Relaxed structures: AuAgIn

Films of AuAgIn were cut with (100) or (110) faces. Each has the bulk's composition, and bare surfaces. The in-plane lattice was held at the bulk's, and all atoms relaxed.

The (100) surface of AuAgIn (I4mm), 10.7 Å film, relaxed in r2SCAN:
18
Lattice="8.7422 0 0 0 3.6298 0 0 0 21.9299" pbc="T T F"
In 1.441 1.815 6.338
Ag 4.422 1.815 6.491
Au 7.35 1.815 6.633
Au 2.899 0 8.105
In 5.842 0 8.207
Ag 0.042 0 8.344
In 1.518 1.815 10.045
Ag 4.371 1.815 10.028
Au 7.294 1.815 10.084
Au 2.923 0 11.846
Ag 0 0 11.902
In 5.889 0 11.885
Ag 4.413 1.815 13.586
In 1.471 1.815 13.723
Au 7.27 1.815 13.825
Au 2.979 0 15.297
Ag 0.051 0 15.439
In 5.812 0 15.592

The (100) surface of AuAgIn (I4mm), 10.7 Å film, relaxed in PBEsol:
18
Lattice="8.7294 0 0 0 3.572 0 0 0 21.9299" pbc="T T F"
In 1.437 1.786 6.426
Ag 4.412 1.786 6.576
Au 7.337 1.786 6.685
Au 2.908 0 8.181
In 5.835 0 8.259
Ag 0.042 0 8.369
Ag 4.36 1.786 10.049
In 1.507 1.786 10.063
Au 7.288 1.786 10.085
Au 2.923 0 11.845
In 5.872 0 11.867
Ag 8.725 0 11.881
Ag 4.407 1.786 13.561
In 1.47 1.786 13.671
Au 7.273 1.786 13.749
Au 2.973 0 15.244
Ag 0.048 0 15.354
In 5.802 0 15.504
